Computed properties of Al2CTe (P3m1)

Al2CTe was modelled from Ga2CSe (P3m1; itself made from GaN by substitution) by replacing Ga by Sc, then replacing Se by Te, then replacing Sc by Al.

Structure relaxed by PBE in the program GPAW. Also run on that structure: G0W0@PBE (VASP) and LAK (VASP). Relaxed separately: the machine-learned potential SevenNet-l3i5.

Computing times, on virtual CPUs of a shared server
Method | k-points | One run
PBE (GPAW) | 9×9×4 | 25 s on 2 CPUs
LAK (VASP) | 9×9×4 | not given
HSE06 (VASP) | 5×5×2 | not given
G0W0@PBE (VASP) | 4×4×2 | not given
SevenNet-l3i5 | n/a | under 1 s on 1 CPU
One run is the wall time to compute the 4-atom cell from scratch, at fixed geometry with those k-points, plus any analysis of its bands, orbitals and charges, which differs between methods.

The G0W0@PBE gap is rough, as its k-mesh is coarse. Spin-orbit coupling is left out of the properties listed below, though the crystal holds Te. The formation energy's elemental references include diamond-cubic C.

The crystal is trigonal, P3m1 (No. 156), with a = 3.661 Å, c = 6.744 Å. Its sites are C 1b (1/3, 2/3, 0.879); Al 1b (1/3, 2/3, 0.590), 1a (0, 0, 0.917); Te 1a (0, 0, 0.364).

Property | Method and value
Band gap (eV) | PBE gives 0.43, G0W0@PBE gives 1.17, LAK gives 0.89
Formation energy (eV/atom) | PBE gives 0.028, SevenNet-l3i5 gives −0.051
Volume per atom (Å³) | PBE gives 19.57, SevenNet-l3i5 gives 18.76
Bulk modulus (GPa) | PBE gives 61, SevenNet-l3i5 gives 62
Harmonic-mean electron mass (m_e) | PBE gives 0.149, LAK gives 0.172
Harmonic-mean hole mass (m_e) | PBE gives 0.29, LAK gives 0.31
Shear modulus (GPa) | PBE gives 40, SevenNet-l3i5 gives 24
Debye temperature from elasticity (K) | PBE gives 383, SevenNet-l3i5 gives 296
Highest TO phonon at Γ (cm⁻¹) | PBE gives 674, SevenNet-l3i5 gives 619

In PBE the gap is direct; the valence edge is mainly Te p; the conduction edge is mainly C s and Al s.

At 0 K, PBE finds no imaginary vibration at the zone centre. In PBE it is unstable against its elements.